Crystal record: SrFeInF7 (C2/c)

The starting structure is that of BaCuInF7 (C2/c), with Cu replaced by Fe, and Ba replaced by Sr.

VASP relaxed the atoms and the lattice in PBE+U, with PBE PAW potentials (F, Fe_pv, Sr_sv, In_d), a 520 eV cutoff, Gaussian smearing of 0.05 eV, U = 5.3 eV on Fe d and 4×4×4 k-points along the computed cell's own vectors. r2SCAN was run once at that geometry, with no U, from the same starting spins. The spins are collinear and spin–orbit coupling is left out, so no moment has an orbital part. An atom's moment is the part within a sphere round it, so the atoms' moments needn't add up to the cell's. In a test, such moments on V to Ni lay typically 0.2 to 0.4 μB from measured ordered moments. In a test, a search of spin orders like the one below ended with antiparallel spins for three in four known antiferromagnets, and with parallel ones for seven in eight ferromagnets.

Computing times, on virtual CPUs of a shared Intel Xeon server
Method | k-points | Work | Runs | Total CPU time
PBE+U (VASP) | 4×4×4 | 1 cell of 20 atoms, relaxed | 3 | 4.5 h
r2SCAN (VASP) | 4×4×4 | 1 cell of 20 atoms, fixed geometry | 1 | 2.7 h
A total includes any relaxation, mostly from another method's geometry, and further runs for band edges, spin states, other properties or references, whose cells and meshes can differ.

The PBE+U formation energy is against the pure elements, each relaxed by the same method but with no U on Fe. It includes the fitted corrections of Wang et al. (2021) that the Materials Project uses: −0.462 eV for each F and −2.256 eV for each Fe. In a test on known compounds, such values lay typically 0.05 eV per atom from measured enthalpies, and over 0.18 in one case of ten. It doesn't show whether the crystal is stable against other compounds.

The crystal is monoclinic (C2/c). Its 20-atom cell in extended XYZ format, in Å:
20
Lattice="4.8104 -4.8135 -0.097 4.8104 4.8135 -0.097 -4.6397 0 6.169" pbc="T T T"
F 1.32 -1.093 1.17
F -1 1.093 4.254
F 3.661 1.093 4.805
F 5.981 -1.093 1.721
F 3.65 -3.673 1.445
F 1.331 3.673 4.53
F 5.792 1.049 -0.061
F -0.811 -1.049 6.036
F 3.472 -1.049 3.024
F 1.067 -3.33 3.078
F 3.387 3.33 -0.007
F 1.594 -3.33 5.982
F 1.509 1.049 2.951
F 3.914 3.33 2.897
Fe 2.405 -2.407 -0.048
Fe 0.085 2.407 3.036
Sr 1.331 -1.046 4.53
Sr 3.65 1.046 1.445
In -2.32 0 3.085
In 0 0 0

Spin moments in μB, in the same order of atoms:
PBE+U: 0.02 0.02 0.02 0.02 0.02 0.02 0.03 0.03 0.03 0.00 0.00 0.00 0.03 0.00 3.77 3.77 0.00 0.00 0.00 0.00
r2SCAN: 0.03 0.03 0.03 0.03 0.03 0.03 0.06 0.06 0.06 0.00 0.00 0.00 0.06 0.00 3.69 3.69 0.00 0.00 0.00 0.00

Net spin moment of the 20-atom cell: PBE+U gives 8.00 μB, r2SCAN gives 8.00 μB
Formation energy: PBE+U gives −3.143 eV/atom
Volume: PBE+U gives 14.07 Å³ per atom

In PBE+U the state given has parallel spins, and a gap at the computed k-points. Its spins started with sizes of 5 μB on Fe. The crystal was first relaxed from a start with parallel spins, and one other pattern of signs was then tried at that geometry. The first state is the one given. The other had antiparallel spins that cancel, and lay within 1 meV per atom of Fe of it, above or below. So small a difference leaves the true order open. The relaxation kept the symmetry of the atoms and their starting spins. Any distortions of under 0.02 Å were then averaged out.